TiSn3Te8 (P2/m)

This crystal was modelled from TiSn3S8 (P2/m; itself made from SnS2 by substitution) by replacing S by Te.

The geometry is from rVV10 (our DFT code, 420 eV cutoff) under symmetry constraints.

Computing times, on virtual CPUs of a shared Intel Xeon server
Method | k-points | One run
rVV10 (our DFT code) | 5×8×2 | 2.3 min on 2 CPUs
HSE06 (our DFT code) | 3×5×1 | 2.8 min on 2 CPUs
HSE12 (our DFT code) | 3×5×1 | 3.3 min on 2 CPUs
One run is the wall time to compute the 12-atom cell from scratch, at fixed geometry with those k-points, plus any analysis of its bands, orbitals and charges, which differs between methods.

The density of states is a broadened average over interpolated bands, and can be 20% or more from the value at the Fermi level itself. The geometry comes from the rVV10 functional, which tends to make lattice constants too large, by up to about 3%.

The crystal is monoclinic (P2/m). Its primitive cell in POSCAR format:
TiSn3Te8
1.0
6.0471 0 0.1752
0 4.2231 0
0.3981 0 15.1763
Te Ti Sn
8 1 3
Direct
0.7284 0 0.5702
0.2566 0.5 0.6492
0.7434 0.5 0.3508
0.2716 0 0.4298
0.7033 0 0.0935
0.3288 0.5 0.1581
0.6712 0.5 0.8419
0.2967 0 0.9065
0 0.5 0.5
0.9758 0 0.7415
0.0242 0 0.2585
0 0.5 0

At 0 K, rVV10 finds it unstable, with imaginary vibration at the zone centre (down to 33i cm⁻¹).

Property | rVV10
Formation energy (eV/atom) | −0.219
Volume per atom (Å³) | 32.27
Bulk modulus (GPa) | 37
Density of states within 0.4 eV of E_F (states/eV per atom) | 0.64
Shear modulus (GPa) | 13

It has no band gap in rVV10, and the states at the Fermi level are mainly Te p. Local-orbital LDA in the program SIESTA disagrees on the volume per atom, giving 28.94 Å³. r2SCAN+rVV10 in our DFT code has no result, as its relaxation didn't settle in 14 steps.